Relaxed structures: HfNbV2O8

In HfNbV2O8, one V atom in 6 (6-fold site) was replaced by Sc, Cr or Ta. All runs used one cell of 36 atoms, in which the atoms and the lattice relaxed.

HfNbV2O8 (Cm), spin-polarized, relaxed in r2SCAN:
{"group": "Cm", "cell": {"a": 12.587, "b": 3.861, "c": 6.649, "beta": 107.19}, "sites": [["Hf", "2a", 0.2954, 0, 0.6997], ["Nb", "2a", 0.4037, 0, 0.2952], ["O", "2a", 0.0581, 0.5, 0.3683], ["O", "2a", 0.1323, 0, 0.7074], ["O", "2a", 0.1408, 0.5, 0.0115], ["O", "2a", 0.2398, 0, 0.3469], ["O", "2a", 0.2546, 0.5, 0.6408], ["O", "2a", 0.3626, 0.5, 0.3022], ["O", "2a", 0.3715, 0, 0.0075], ["O", "2a", 0.4453, 0, 0.6333], ["V", "2a", 0.0995, 0.5, 0.7118], ["V", "2a", 0.1963, 0.5, 0.2753]]}

HfNbV2O8 (Cm), spin-polarized, relaxed in PBEsol:
{"group": "Cm", "cell": {"a": 12.463, "b": 3.852, "c": 6.585, "beta": 106.83}, "sites": [["Hf", "2a", 0.2959, 0, 0.702], ["Nb", "2a", 0.4038, 0, 0.301], ["O", "2a", 0.0599, 0.5, 0.3664], ["O", "2a", 0.1245, 0, 0.7035], ["O", "2a", 0.1458, 0.5, 0.0052], ["O", "2a", 0.2374, 0, 0.344], ["O", "2a", 0.2539, 0.5, 0.6387], ["O", "2a", 0.3637, 0.5, 0.3063], ["O", "2a", 0.3692, 0, 0.0084], ["O", "2a", 0.4448, 0, 0.6349], ["V", "2a", 0.1041, 0.5, 0.7128], ["V", "2a", 0.1972, 0.5, 0.2769]]}

Sc substituting for V (6-fold site) in HfNbV2O8 (Cm), 1 in 6, spin-polarized, relaxed in r2SCAN:
36
Lattice="1.9438 -3.8719 -6.3927 -4.3719 1.9344 -6.3961 6.3161 5.8067 0.0051" pbc="T T T"
V 2.073 1.945 -10.955
Hf -0.44 -0.002 -10.863
O -0.055 1.942 -10.484
O -2.462 0.002 -10.445
O 3.858 1.926 -10.436
O 1.922 1.921 -8.783
O -0.417 -0.002 -8.627
O 5.881 1.936 -8.609
Nb -2.586 -0.003 -8.275
O -2.011 1.927 -8.339
Nb 3.722 1.936 -8.275
O 4.245 3.873 -8.312
V -0.007 1.937 -8.235
V -0.011 -1.944 -8.146
O 0.252 1.916 -6.625
O 0.162 -1.961 -6.463
O 0.196 5.837 -6.469
O 3.621 -1.998 -6.421
O 3.551 1.959 -6.441
O 3.586 5.83 -6.437
O -0.327 -0.073 -4.592
O -0.323 3.942 -4.596
Sc 0.132 1.935 -4.527
Hf 3.95 1.946 -4.483
O 6.015 1.937 -4.503
V 6.442 3.862 -4.549
Hf 3.93 5.796 -4.468
O -1.997 1.929 -4.05
O 4.323 3.868 -4.061
O 2.004 1.942 -3.935
O -0.003 1.932 -2.276
O 6.303 3.895 -2.342
O 3.999 1.933 -2.193
Nb 1.815 1.944 -1.867
O 2.32 3.877 -1.879
V 4.379 3.876 -1.75

Sc substituting for V (6-fold site) in HfNbV2O8 (Cm), 1 in 6, spin-polarized, relaxed in PBEsol:
36
Lattice="1.9398 -3.8624 -6.3611 -4.3419 1.9295 -6.3581 6.2814 5.7915 -0.0009" pbc="T T T"
V 2.058 1.949 -10.953
Hf -0.425 -0.001 -10.792
O -0.02 1.942 -10.465
O -0.034 -1.941 -10.368
O -2.457 0.002 -10.42
O 3.824 1.924 -10.41
O 1.898 1.917 -8.729
O -0.399 0.004 -8.579
O 5.852 1.93 -8.565
O -1.983 1.917 -8.331
O 4.229 3.867 -8.303
Nb -2.561 -0.002 -8.232
V 0.01 1.932 -8.19
Nb 3.708 1.934 -8.246
V 0.004 -1.939 -8.129
O 0.227 1.905 -6.566
O 0.152 -1.96 -6.394
O 3.624 -2.032 -6.38
O 3.544 1.975 -6.409
O 0.176 5.832 -6.401
O 3.587 5.821 -6.399
V 6.407 3.842 -4.58
O -0.31 -0.093 -4.546
Sc 0.131 1.926 -4.491
Hf 3.926 1.943 -4.462
O -0.299 3.944 -4.55
O 6.011 1.941 -4.433
Hf 3.907 5.78 -4.437
O 4.316 3.857 -4.029
O 1.998 1.935 -3.924
O 6.259 3.889 -2.317
O -0.005 1.922 -2.244
O 3.986 1.921 -2.176
Nb 1.823 1.939 -1.853
O 2.298 3.869 -1.883
V 4.362 3.865 -1.776

Cr substituting for V (6-fold site) in HfNbV2O8 (Cm), 1 in 6, spin-polarized, relaxed in r2SCAN:
36
Lattice="1.9302 -3.86 -6.3506 -4.3422 1.9291 -6.3547 6.2797 5.7969 0.0025" pbc="T T T"
V 2.008 1.957 -10.977
Hf -0.385 0.006 -10.826
O 0.007 1.95 -10.511
O -2.396 0.018 -10.382
O 3.837 1.962 -10.333
O 1.861 1.96 -8.656
O -0.365 0.016 -8.562
O 5.871 1.945 -8.539
O -1.987 1.919 -8.275
Nb 3.681 1.937 -8.274
O 4.271 3.881 -8.289
Nb -2.534 -0.004 -8.23
O 4.18 0.007 -8.238
V -0.004 -1.94 -8.092
V -0.008 1.932 -8.039
O 3.563 -1.994 -6.416
O 0.186 -1.942 -6.44
O 0.145 1.914 -6.406
O 3.581 2.025 -6.421
O 0.148 5.819 -6.389
O 3.568 5.783 -6.397
O -0.293 -0.07 -4.484
Hf 3.881 1.942 -4.482
O 6.03 1.995 -4.499
V 6.427 3.844 -4.469
O -0.244 3.866 -4.479
Cr 0.061 1.918 -4.407
Hf 3.909 5.783 -4.445
O -1.951 1.922 -4.082
O 1.932 1.895 -3.993
O 4.275 3.854 -3.995
O -0.025 1.908 -2.372
O 6.295 3.86 -2.349
O 3.946 1.907 -2.187
Nb 1.803 1.945 -1.898
V 4.345 3.869 -1.817

Cr substituting for V (6-fold site) in HfNbV2O8 (Cm), 1 in 6, spin-polarized, relaxed in PBEsol:
36
Lattice="1.9106 -3.8568 -6.294 -4.3182 1.9295 -6.3053 6.2289 5.7864 0.01" pbc="T T T"
V 1.975 1.967 -10.801
Hf -0.411 0.01 -10.722
O -0.026 1.946 -10.362
O -2.417 0.017 -10.293
O 3.805 1.919 -10.281
O 1.839 1.943 -8.591
O -0.379 0.015 -8.472
O 5.831 1.93 -8.45
Nb -2.541 -0.005 -8.203
O -1.993 1.929 -8.225
Nb 3.673 1.933 -8.206
O 4.192 3.861 -8.221
V -0.016 -1.934 -8.053
V -0.02 1.928 -7.981
O 3.555 1.945 -6.357
O 0.118 -1.951 -6.336
O 3.512 -1.956 -6.35
O 0.117 1.925 -6.326
O 0.108 5.816 -6.333
O 3.548 5.801 -6.35
V 6.307 3.823 -4.485
O -0.25 -0.036 -4.431
Cr 0.054 1.926 -4.388
Hf 3.855 1.929 -4.428
O 6.067 1.934 -4.435
O -0.247 3.888 -4.437
Hf 3.905 5.779 -4.42
O -1.949 1.928 -4.022
O 1.911 1.922 -3.991
O 4.285 3.844 -4.005
O -0.031 1.921 -2.356
O 6.187 3.851 -2.298
O 3.932 1.916 -2.157
Nb 1.798 1.935 -1.885
O 2.275 3.857 -1.912
V 4.304 3.866 -1.748

Ta substituting for V (6-fold site) in HfNbV2O8 (Cm), 1 in 6, spin-polarized, relaxed in r2SCAN:
36
Lattice="1.9635 -3.885 -6.4124 -4.3601 1.9465 -6.4021 6.3207 5.8283 -0.0141" pbc="T T T"
V 2.109 1.956 -10.915
Hf -0.507 0.017 -10.848
O -0.021 1.936 -10.494
O 3.924 1.895 -10.475
O -2.458 -0.003 -10.409
O 2.004 1.921 -8.792
O -0.425 0.034 -8.663
O 5.934 1.906 -8.663
Nb -2.611 0.004 -8.3
V 0.035 1.936 -8.327
O -2.098 1.964 -8.321
Nb 3.796 1.957 -8.287
O 4.236 3.882 -8.343
V 0.025 -1.931 -8.238
O 3.63 1.885 -6.451
O 0.234 1.977 -6.475
O 0.176 5.809 -6.471
O 3.664 5.85 -6.456
O 0.155 -1.928 -6.435
O 3.594 -1.907 -6.421
V 6.405 3.863 -4.71
Ta 0.16 1.97 -4.631
O -0.258 0.08 -4.511
Hf 4.02 1.944 -4.503
O 6.065 1.874 -4.523
O -0.319 3.875 -4.528
Hf 3.929 5.808 -4.496
O 4.41 3.889 -4.207
O -1.948 1.95 -4.113
O 1.976 1.982 -4.074
O 0.052 1.982 -2.377
O 3.96 1.95 -2.27
O 6.265 3.887 -2.294
O 2.359 3.873 -1.932
Nb 1.834 1.932 -1.826
V 4.363 3.882 -1.723

Ta substituting for V (6-fold site) in HfNbV2O8 (Cm), 1 in 6, spin-polarized, relaxed in PBEsol:
36
Lattice="1.9416 -3.8867 -6.3473 -4.3317 1.9437 -6.3411 6.2724 5.8294 -0.0063" pbc="T T T"
V 2.031 1.983 -10.905
Hf -0.469 0.006 -10.735
O 0.003 1.941 -10.414
O 3.857 1.919 -10.371
O -2.438 0.016 -10.346
O 1.931 1.941 -8.689
O -0.394 0.003 -8.548
O 5.883 1.94 -8.548
O -2.059 1.949 -8.28
V 0.013 1.94 -8.259
O 4.229 3.891 -8.276
Nb -2.567 0 -8.223
Nb 3.737 1.948 -8.241
V 0.005 -1.94 -8.117
O 0.125 -1.94 -6.358
O 0.189 1.95 -6.424
O 3.61 1.932 -6.386
O 0.119 5.826 -6.36
O 3.616 5.847 -6.38
O 3.576 -1.951 -6.348
Ta 0.147 1.945 -4.577
V 6.35 3.848 -4.583
O -0.258 0.034 -4.458
Hf 3.997 1.952 -4.462
O -0.278 3.856 -4.459
O 6.085 1.941 -4.443
Hf 3.877 5.81 -4.429
O -1.936 1.939 -4.066
O 4.348 3.891 -4.086
O 1.972 1.951 -4.033
O 0.018 1.947 -2.328
O 6.227 3.887 -2.293
O 3.939 1.943 -2.218
O 2.293 3.876 -1.927
Nb 1.833 1.936 -1.818
V 4.329 3.886 -1.763
